Magnetic moments of Mn2FeTaO6 (R3)

The starting structure is Materials Project mp-1217936.

VASP relaxed the atoms and the lattice in PBE+U, with PBE PAW potentials (O, Mn_pv, Fe_pv, Ta_pv), a 520 eV cutoff, Gaussian smearing of 0.05 eV, U = 3.9 eV on Mn d, U = 5.3 eV on Fe d and 5×5×5 k-points along the computed cell's own vectors. r2SCAN was run once at that geometry, with no U, from the same starting spins. The spins are collinear and spin–orbit coupling is left out, so no moment has an orbital part. An atom's moment is the part within a sphere round it, so the atoms' moments needn't add up to the cell's. In a test, such moments on V to Ni lay typically 0.2 to 0.4 μB from measured ordered moments. In a test, a search of spin orders like the one below ended with antiparallel spins for three in four known antiferromagnets, and with parallel ones for seven in eight ferromagnets.

Computing times, on virtual CPUs of a shared server
Method | k-points | Work | Runs | Total CPU time
PBE+U (VASP) | 5×5×5 | 1 cell of 10 atoms, relaxed | 6 | 15 min
r2SCAN (VASP) | 5×5×5 | 1 cell of 10 atoms, fixed geometry | 1 | 8.1 min
A total includes any relaxation, mostly from another method's geometry, and further runs for band edges, spin states, other properties or references, whose cells and meshes can differ.

The PBE+U formation energy is against the pure elements, each relaxed by the same method but with no U on Mn or Fe. It includes the fitted corrections of Wang et al. (2021) that the Materials Project uses: −0.687 eV for each O, −1.668 eV for each Mn and −2.256 eV for each Fe. In a test on known compounds, such values lay typically 0.05 eV per atom from measured enthalpies, and over 0.18 in one case of ten. It doesn't show whether the crystal is stable against other compounds.

The crystal is trigonal, R3 (No. 146, hexagonal axes), with a = 5.319 Å, c = 14.091 Å. These and the sites are of the conventional cell, and the computed one has 10 atoms.

Element | Site | Position | Spin moment in PBE+U (μB) | Spin moment in r2SCAN (μB)
O | 9b | 0.0077, 0.3863, 0.0462 | 0.05 | 0.06
O | 9b | 0.3510, 0.2953, 0.2112 | 0.11 | 0.13
Mn | 3a | 0, 0, 0.4997 | −4.57 | −4.42
Mn | 3a | 0, 0, 0.9969 | 4.60 | 4.51
Fe | 3a | 0, 0, 0.2786 | 4.29 | 4.09
Ta | 3a | 0, 0, 0.7816 | 0.08 | 0.09

Net spin moment of the 10-atom cell: PBE+U gives 5.00 μB, r2SCAN gives 5.00 μB
Formation energy: PBE+U gives −2.419 eV/atom
Volume: PBE+U gives 11.51 Å³ per atom

In PBE+U the state given has antiparallel spins that don't cancel, and a gap at the computed k-points. Its spins started with sizes of 5 μB on Mn and 5 μB on Fe. The crystal was first relaxed from a start with parallel spins, and two other patterns of signs were then tried at that geometry. The lower lay 46 meV per atom of Fe or Mn below the first state, so it was relaxed in its turn and is the one given. The first had parallel spins, with a net moment of 15.00 μB for this cell. An order that wasn't tried may lie lower. The relaxation kept the symmetry of the atoms and their starting spins. Any distortions of under 0.02 Å were then averaged out.